Computed properties of V2Ru4GaSi (P42/mmc)

This crystal was derived from VRu2Ga (Fm-3m) by rearranging the V and Ga atoms into a pattern of space group P42/mmc, then replacing 50% of the Ga by Si in an ordered pattern.

VASP relaxed the cell in r2SCAN, with PBE PAW potentials (Si, V_sv, Ga_d, Ru_pv), a 500 eV cutoff, Gaussian smearing of 0.1 eV. That geometry also served for MS2 (VASP). A copy was also relaxed with PBEsol (GPAW) and the machine-learned potential MACE-MPA-0.

Computing times, on virtual CPUs of a shared Intel Xeon server
Method | k-points | One run
r2SCAN (VASP) | 5×5×5 | not given
r2SCAN (GPAW) | 5×5×5 | 32 min on 8 CPUs
PBEsol (GPAW) | 5×5×5 | 3.2 min on 8 CPUs
MS2 (VASP) | 5×5×5 | not given
HLE17 (VASP) | 5×5×5 | not given
MACE-MPA-0 | n/a | under 1 s on 1 CPU
PBEsol+DMFT (w2dynamics) | 6×6×6 | not given
One run is the wall time to compute the 16-atom cell from scratch, at fixed geometry with those k-points, plus any analysis of its bands, orbitals and charges, which differs between methods. DMFT's k-points and times are for primitive cells, which can have fewer atoms, and one run covers its bands and all the iterations of its loop.

r2SCAN tends to overstate a metal's moments. The density of states is a broadened average over interpolated bands, and can be 20% or more from the value at the Fermi level itself. The spins were started parallel, and another order may lie lower.

The crystal is tetragonal, P42/mmc (No. 131), with a = 5.952 Å, c = 5.920 Å. Its sites are V 2c (0, 1/2, 0), 2a (0, 0, 0); Ga 2b (1/2, 1/2, 0); Si 2d (1/2, 0, 0); Ru 8n (0.248, 0.248, 1/4).

At 0 K, MACE-MPA-0 finds no imaginary vibration at the zone centre. Its r2SCAN energy of mixing from VRu2Ga and VRu2Si in the P42/mmc structure is −10 meV/atom.

Property | Method and value
Formation energy (eV/atom) | r2SCAN gives −0.541, PBEsol gives −0.486, MACE-MPA-0 gives −0.458
Spin moment per atom (μB) | r2SCAN gives 0.09, PBEsol gives 0.02, MS2 gives 0.09
Volume per atom (Å³) | r2SCAN gives 13.11, PBEsol gives 12.96, MACE-MPA-0 gives 13.36
Bulk modulus (GPa) | MACE-MPA-0 gives 263
Density of states within 0.4 eV of E_F (states/eV per atom) | r2SCAN gives 0.57, PBEsol gives 0.67, MS2 gives 0.50

It has no band gap in r2SCAN, and the states at the Fermi level are mainly V d and Ru d. Dynamical mean-field theory (PBEsol+DMFT in w2dynamics; U = 4.7 eV and J = 0.62 eV on Ru d; U = 4.9 eV and J = 0.64 eV on V d) describes the paramagnet at 600 K. Such results depend on U and J. The paramagnet is a Fermi liquid. It has a mass enhancement of 1.3 and no large unscreened d moment.